Crystal record: HfZrWSe6 (P312)

HfZrWSe6 was modelled from HfZrTiSe6 (P312; itself made from HfSe2 by substitution) by replacing Ti by W.

Structure relaxed by r2SCAN+rVV10 in the program VASP. Relaxed separately: rev-vdW-DF2 (VASP).

Computing times, on virtual CPUs of a shared Intel Xeon server
Method | k-points | One run
r2SCAN+rVV10 (VASP) | 5×5×5 | 3.6 min on 2 CPUs
rev-vdW-DF2 (VASP) | 5×5×5 | 2.6 min on 2 CPUs
OFR2 (VASP) | 5×5×5 | 3.6 min on 1 CPU
r2SCAN (VASP) | 5×5×5 | 3.1 min on 2 CPUs
HSE06 (VASP) | 3×3×3 | 3.1 min on 16 CPUs
One run is the wall time to compute the 9-atom cell from scratch, at fixed geometry with those k-points, plus any analysis of its bands, orbitals and charges, which differs between methods.

The density of states is a broadened average over interpolated bands, and can be 20% or more from the value at the Fermi level itself.

The crystal is trigonal, P312 (No. 149), with a = 6.257 Å, c = 6.227 Å. Its sites are W 1e (2/3, 1/3, 0); Se 6l (0.3474, 0.0103, 0.258); Zr 1a (0, 0, 0); Hf 1c (1/3, 2/3, 0).

Property | Method and value
Formation energy (eV/atom) | r2SCAN+rVV10 gives −1.070, rev-vdW-DF2 gives −0.941
Volume per atom (Å³) | r2SCAN+rVV10 gives 23.46, rev-vdW-DF2 gives 22.96
Density of states at E_F (states/eV per atom) | r2SCAN+rVV10 gives 0.60, rev-vdW-DF2 gives 0.58

It has no band gap in r2SCAN+rVV10, and the states at the Fermi level are mainly W d and Se p.